Relaxed structures: GeBiSbSe4

In GeBiSbSe4, every Se atom was replaced by S or Te. Each began in the structure of GeBiSbSe4, and the atoms and the lattice relaxed within its symmetry.

GeBiSbS4 (R3m), relaxed in rev-vdW-DF2 (VASP):
{"group": "R3m", "cell": {"a": 3.91, "c": 37.923}, "sites": [["Bi", "3a", 0, 0, 0.5712], ["Ge", "3a", 0, 0, 0.4324], ["S", "3a", 0, 0, 0.1297], ["S", "3a", 0, 0, 0.2899], ["S", "3a", 0, 0, 0.7088], ["S", "3a", 0, 0, 0.8648], ["Sb", "3a", 0, 0, 0.0031]]}

GeBiSbS4 (R3m), held on the lattice of GeBiSbSe4, relaxed in rev-vdW-DF2 (VASP):
{"group": "R3m", "cell": {"a": 4.061, "c": 39.147}, "sites": [["Bi", "3a", 0, 0, 0.425], ["Ge", "3a", 0, 0, 0.5695], ["S", "3a", 0, 0, 0.1284], ["S", "3a", 0, 0, 0.2953], ["S", "3a", 0, 0, 0.7091], ["S", "3a", 0, 0, 0.8749], ["Sb", "3a", 0, 0, 0.9979]]}
